Relaxed structures: BiInBr6

One point defect at a time was put into a sheet of strained BiInBr6: Bi-on-In antisite; Bi vacancy. The perfect cell has 32 atoms. Its lattice was held, and the atoms relaxed.

A sheet of BiInBr6, under +2.4% of biaxial strain in its plane, relaxed in PBEsol (VASP):
32
Lattice="14.3511 0 0 -7.1755 12.4284 0 0 0 16.2413" pbc="T T F"
Br -1.192 2.308 6.543
Br 5.984 2.308 6.543
Br 2.185 4.028 6.543
Br 9.361 4.028 6.543
Br -0.993 6.093 6.543
Br 6.182 6.093 6.543
Br -4.78 8.522 6.543
Br 2.396 8.522 6.543
Br -1.403 10.242 6.543
Br 5.773 10.242 6.543
Br -4.581 12.307 6.543
Br 2.595 12.307 6.543
Bi 3.588 2.071 8.121
Bi 10.763 2.071 8.121
In 0 4.143 8.121
In 7.176 4.143 8.121
Bi 0 8.286 8.121
Bi 7.176 8.286 8.121
In -3.588 10.357 8.121
In 3.588 10.357 8.121
Br 1.192 2.308 9.698
Br 8.368 2.308 9.698
Br -2.185 4.028 9.698
Br 4.99 4.028 9.698
Br 0.993 6.093 9.698
Br 8.169 6.093 9.698
Br -2.396 8.522 9.698
Br 4.78 8.522 9.698
Br -5.773 10.242 9.698
Br 1.403 10.242 9.698
Br -2.595 12.307 9.698
Br 4.581 12.307 9.698

A neutral Bi-on-In antisite in a sheet of BiInBr6, under +2.4% of biaxial strain in its plane, 32-atom cell, relaxed in PBEsol (VASP):
32
Lattice="14.3511 0 0 -7.1755 12.4284 0 0 0 16.2413" pbc="T T F"
Br 13.021 2.231 6.442
Br 2.321 3.947 6.442
Br -0.991 6.251 6.442
Br 6.032 2.293 6.534
Br 6.182 6.097 6.539
Br -4.783 8.519 6.539
Br 5.777 10.241 6.539
Br -1.414 10.291 6.534
Br 2.558 12.272 6.534
Br 9.365 4.043 6.557
Br 2.407 8.511 6.557
Br -4.596 12.302 6.557
Bi 3.651 2.035 8.121
Bi 10.7 2.035 8.121
Bi 0 4.143 8.121
In 7.176 4.153 8.121
Bi 7.176 8.286 8.121
Bi 0 8.359 8.121
In -3.597 10.352 8.121
In 3.597 10.352 8.121
Br 8.319 2.293 9.707
Br 4.986 4.043 9.684
Br 8.17 6.097 9.703
Br -2.407 8.511 9.684
Br 4.783 8.519 9.703
Br -5.777 10.241 9.703
Br 1.415 10.291 9.707
Br -2.558 12.272 9.707
Br 4.596 12.302 9.684
Br 1.33 2.231 9.799
Br 12.03 3.947 9.799
Br 0.991 6.251 9.799

A neutral Bi vacancy in a sheet of BiInBr6, under +2.4% of biaxial strain in its plane, 32-atom cell, spin-polarized, relaxed in PBEsol (VASP):
31
Lattice="14.3511 0 0 -7.1755 12.4284 0 0 0 16.2413" pbc="T T F"
Br -1.284 2.396 6.475
Br 9.449 4.028 6.509
Br 6.305 6.128 6.475
Br -1.038 6.169 6.509
Br -4.824 8.445 6.509
Br 2.428 8.502 6.546
Br -1.433 10.118 6.475
Br 5.774 10.28 6.546
Br 2.561 12.289 6.546
Br 5.814 2.441 6.906
Br 2.155 3.815 6.906
Br -4.381 12.387 6.906
Bi 10.763 2.034 8.121
In -0.172 4.242 8.121
In 7.348 4.242 8.121
Bi 0.032 8.304 8.121
Bi 7.143 8.304 8.121
In -3.588 10.158 8.121
In 3.588 10.357 8.121
Br 1.361 2.441 9.335
Br 5.021 3.815 9.335
Br -2.795 12.387 9.335
Br -2.274 4.028 9.732
Br 8.213 6.169 9.732
Br -2.352 8.445 9.732
Br 4.748 8.502 9.695
Br 1.401 10.28 9.695
Br 4.614 12.289 9.695
Br 8.46 2.396 9.766
Br 0.871 6.128 9.766
Br -5.743 10.118 9.766
